BaMg2Ag4Zn (R-3m)

The starting structure is a calculated one from the Alexandria database (agm004798987).

Method
Structure relaxed by r2SCAN in our DFT code. Relaxed separately: PBEsol (our DFT code) and the machine-learned potential PET-OMAD-S.

Computing times, on virtual CPUs of a shared AMD EPYC server
Method | k-points | One run
r2SCAN (our DFT code) | 9×9×9 | 1.7 min on 1 CPU
r2SCAN (VASP) | 9×9×9 | not given
PBEsol (our DFT code) | 9×9×9 | 68 s on 1 CPU
r2SCAN+SOC (our DFT code) | 9×9×9 | 1.8 min on 2 CPUs
HSE06 (our DFT code) | 9×9×9 | 55 s on 16 CPUs
PET-OMAD-S | n/a | under 1 s on 1 CPU
One run is the wall time to compute the 8-atom cell from scratch, at fixed geometry with those k-points, plus any analysis of its bands, orbitals and charges, which differs between methods.

The density of states is a broadened average over interpolated bands, and can be 20% or more from the value at the Fermi level itself.

Structure
The crystal is trigonal (R-3m). Its primitive cell in fractional coordinates:
a, b, c = 4.654, 4.654, 10.041 Å; α, β, γ = 103.4°, 103.4°, 60°
Mg 0.2301 0.2301 0.6903
Mg 0.7699 0.7699 0.3097
Zn 0.5 0.5 0.5
Ag 0.1324 0.1324 0.3972
Ag 0.8676 0.8676 0.6028
Ag 0.4116 0.4116 0.2347
Ag 0.5884 0.5884 0.7653
Ba 0 0 0

Properties
Formation energy (eV/atom): r2SCAN gives −0.132, PBEsol gives −0.150, PET-OMAD-S gives −0.137
Volume per atom (Å³): r2SCAN gives 22.68, PBEsol gives 21.91, PET-OMAD-S gives 21.80
Bulk modulus (GPa): PBEsol gives 49, PET-OMAD-S gives 46
Density of states at E_F (states/eV per atom): r2SCAN gives 0.43, PBEsol gives 0.44
Highest phonon at Γ (cm⁻¹): PBEsol gives 246, PET-OMAD-S gives 247

It has no band gap in r2SCAN. It has none in HSE06 either.

Stability
At 0 K, PBEsol finds no imaginary vibration at the zone centre.